Crystal record: BaMgPd2 (R-3m)

BaMgPd2 was built from BaMgAu2 (R-3m) by replacing Au by Pd.

r2SCAN: meta-GGA DFT, gave the structure
HSE06: hybrid DFT, relaxed for itself
PBEsol: plane-wave DFT, relaxed for itself
r2SCAN+rVV10+SOC: meta-GGA DFT, relaxed for itself

Computing times, on virtual CPUs of a shared AMD EPYC server
Method | k-points | One run
r2SCAN | 9×9×9 | 52 s on 1 CPU
PBEsol | 9×9×9 | 29 s on 1 CPU
r2SCAN+rVV10+SOC | 9×9×9 | 84 s on 1 CPU
HSE06 | 7×7×7 | 64 s on 4 CPUs
One run is the wall time to compute the 4-atom cell from scratch, at fixed geometry with those k-points, plus any analysis of its bands, orbitals and charges, which differs between methods.

The Fermi velocity is from interpolated bands, which at times puts it 10 to 20% too low. HSE06 tends to make a metal's bands too wide and its moments too large, so a GGA is often nearer to measurement. The density of states is a broadened average over interpolated bands, and can be 20% or more from the value at the Fermi level itself.

data_BaMgPd2
_symmetry_space_group_name_H-M 'R-3m'
_symmetry_Int_Tables_number 166
_cell_length_a 4.591
_cell_length_b 4.591
_cell_length_c 16.553
_cell_angle_alpha 90
_cell_angle_beta 90
_cell_angle_gamma 120
loop_
_atom_site_label
_atom_site_fract_x
_atom_site_fract_y
_atom_site_fract_z
Mg1 0 0 0.5
Ba1 0 0 0
Pd1 0 0 0.1957

At 0 K, r2SCAN finds no imaginary vibration at the zone centre.

Property | r2SCAN | HSE06 | PBEsol | r2SCAN+rVV10+SOC
Formation energy (eV/atom) | −0.585 | −0.713 | −0.528 | −0.546
Volume per atom (Å³) | 25.18 | 25.33 | 24.24 | 24.63
Bulk modulus (GPa) | n/a | 41 | 43 | n/a
Density of states at E_F (states/eV per atom) | 0.41 | 0.34 | 0.42 | 0.40
Shear modulus (GPa) | n/a | 20 | 22 | n/a
Debye temperature from elasticity (K) | n/a | 204 | 214 | n/a
Highest phonon at Γ (cm⁻¹) | 270 | 260 | 284 | n/a
Mean Fermi velocity (10⁵ m/s) | 5.5 | 6.8 | 5.2 | 5.4

It has no band gap in r2SCAN. It has none in HSE06 either.